Computed properties of Sc2GaAl3N6 (P3m1)

The starting structure is that of ScN (Fm-3m), with 1/2 of the Sc replaced by Al and 1/6 of the Sc replaced by Ga in one ordered arrangement.

Method
VASP relaxed the cell in LDA, with PBE PAW potentials (N, Al, Sc_sv, Ga_d), a 520 eV cutoff, Gaussian smearing of 0.02 eV. That geometry also served for G0W0@PBE (VASP). A copy was also relaxed with the machine-learned potential PET-OMAD-S+D3(BJ).

Computing times, on virtual CPUs of a shared server
Method | k-points | Work | Runs | Total CPU time
LDA (VASP) | 11×11×2 | 4 cells of 12 atoms, relaxed, some with phonons, elastic constants and permittivity | 168 | 10 h
rSCAN (VASP) | 11×11×2 | 4 cells of 12 atoms, fixed geometry | 20 | 50 min
HSE03 (VASP) | 6×6×1 | 4 cells of 12 atoms, fixed geometry | 4 | 1.9 h
G0W0@PBE (VASP) | 5×5×1 | 2 cells of 12 atoms, fixed geometry | 2 | 5.4 h
PET-OMAD-S+D3(BJ) | n/a | 4 cells of 12 atoms, relaxed, some with phonons and elastic constants | 267 | 5.8 min
This crystal was computed as one of a series. A total includes any relaxation, mostly from another method's geometry, and further runs for band edges, spin states, other properties or references, whose cells and meshes can differ.

The G0W0@PBE k-mesh misses a band edge, which was reached by a step of 0.27 eV along the LDA bands.

Structure
The crystal is trigonal (P3m1). Its primitive cell in extended XYZ format, in Å:
12
Lattice="2.977 0 0 -1.4885 2.5782 0 0 0 14.4686" pbc="T T T"
N 1.489 0.859 1.274
N 0 0 3.521
N 0 1.719 6.14
N 1.489 0.859 8.55
N 0 0 10.831
N 0 1.719 13.104
Al 0 1.719 2.394
Al 0 1.719 9.676
Al 1.489 0.859 11.982
Sc 0 0 14.421
Sc 1.489 0.859 4.837
Ga 0 0 7.314

Properties
Band gap (eV): LDA gives 0.92, G0W0@PBE gives 2.35
Formation energy (eV/atom): LDA gives −1.582, PET-OMAD-S+D3(BJ) gives −1.485
Volume per atom (Å³): LDA gives 9.25, PET-OMAD-S+D3(BJ) gives 9.23
Mean static permittivity: LDA gives 31.0
Bulk modulus (GPa): LDA gives 251, PET-OMAD-S+D3(BJ) gives 233
Harmonic-mean electron mass (m_e): LDA gives 0.474

In LDA the gap is indirect; the valence edge is mainly N p; the conduction edge is mainly Sc d.

Stability
At 0 K, LDA finds no imaginary vibration at the zone centre.